Computed properties of InRuAs (P-62m)

This crystal was built from MgRuAs (P-62m) by replacing Mg by In.

Our DFT code relaxed the cell in r2SCAN, with our DFT code's soft PAW datasets, plane waves to 500 eV, Gaussian smearing of 0.1 eV. That geometry also served for the hybrid HSE06 (our DFT code). A copy was also relaxed with PBEsol (our DFT code) and the machine-learned potential MACE-MPA-0.

Computing times, on virtual CPUs of a shared AMD EPYC server
Method | k-points | One run
r2SCAN (our DFT code) | 6×6×9 | 64 s on 1 CPU
r2SCAN (VASP) | 6×6×9 | not given
PBEsol (our DFT code) | 6×6×9 | 43 s on 1 CPU
SCAN (VASP) | 6×6×9 | not given
TM (VASP) | 6×6×9 | not given
HSE06 (our DFT code) | 6×6×9 | 70 s on 8 CPUs
N12-SX (VASP) | 6×6×10 | not given
MACE-MPA-0 | n/a | under 1 s on 1 CPU
PBEsol+DMFT (w2dynamics) | 10×6×6 | not given
One run is the wall time to compute the 9-atom cell from scratch, at fixed geometry with those k-points, plus any analysis of its bands, orbitals and charges, which differs between methods. N12-SX (VASP) takes its exact exchange from every second k-point along each axis. DMFT's k-points and times are for primitive cells, which can have fewer atoms, and one run covers its bands and all the iterations of its loop.

A machine-learned potential finds that this structure, once disturbed, distorts and gains at least 165 meV per atom. HSE06 tends to make a metal's bands too wide and its moments too large, so a GGA is often nearer to measurement. The density of states is a broadened average over interpolated bands, and can be 20% or more from the value at the Fermi level itself.

Property | Method and value
Formation energy (eV/atom) | r2SCAN gives 0.134, PBEsol gives 0.151, MACE-MPA-0 gives 0.113
Volume per atom (Å³) | r2SCAN gives 17.47, PBEsol gives 17.16, MACE-MPA-0 gives 17.61
Density of states at E_F (states/eV per atom) | r2SCAN gives 0.62, HSE06 gives 0.43, PBEsol gives 0.70
Highest phonon at Γ (cm⁻¹) | PBEsol gives 225, MACE-MPA-0 gives 207

It has no band gap in r2SCAN. It has none in HSE06 or N12-SX either. Dynamical mean-field theory (PBEsol+DMFT in w2dynamics; U = 4.7 eV and J = 0.62 eV on Ru d; a static U of 2 eV on As p) describes the paramagnet at 600 K. Such results depend on U and J, and some true Mott insulators stay metals. The paramagnet is a Fermi liquid. It has a mass enhancement of 1.2 and no large unscreened d moment.

At 0 K, PBEsol finds it unstable against strain. In r2SCAN it is unstable against its elements.

The crystal is hexagonal (P-62m). Its primitive cell in extended XYZ format, in Å:
9
Lattice="6.9462 0 0 -3.4731 6.0156 0 0 0 3.7634" pbc="T T T"
In -2.07 3.585 0
In 4.14 0 0
In 1.403 2.43 0
As 0 0 0
As 3.473 2.005 1.882
As 0 4.01 1.882
Ru -0.833 1.442 1.882
Ru 1.665 0 1.882
Ru 2.64 4.573 1.882